Relaxed structures: HgBiO2

Hydrostatic pressure was applied to HgBiO2. The atoms and the lattice relaxed at each pressure.

HgBiO2 (P4mm), unstable to distortion according to a learned potential, relaxed in PBE (VASP):
{"group": "P4mm", "cell": {"a": 4.006, "c": 4.946}, "sites": [["Bi", "1a", 0, 0, 0.2252], ["Hg", "1b", 0.5, 0.5, 0.7366], ["O", "2c", 0, 0.5, 0.0191]]}

HgBiO2 (P4mm), at 2 GPa, relaxed in PBE (VASP):
{"group": "P4mm", "cell": {"a": 3.977, "c": 4.607}, "sites": [["Bi", "1a", 0, 0, 0.245], ["Hg", "1b", 0.5, 0.5, 0.7184], ["O", "2c", 0, 0.5, 0.0183]]}

HgBiO2 (P4mm), at 4 GPa, relaxed in PBE (VASP):
{"group": "P4mm", "cell": {"a": 3.954, "c": 4.433}, "sites": [["Bi", "1a", 0, 0, 0.2569], ["Hg", "1b", 0.5, 0.5, 0.7089], ["O", "2c", 0, 0.5, 0.0171]]}

HgBiO2 (P4mm), at 8 GPa, relaxed in PBE (VASP):
{"group": "P4mm", "cell": {"a": 3.92, "c": 4.225}, "sites": [["Bi", "1a", 0, 0, 0.272], ["Hg", "1b", 0.5, 0.5, 0.6981], ["O", "2c", 0, 0.5, 0.015]]}
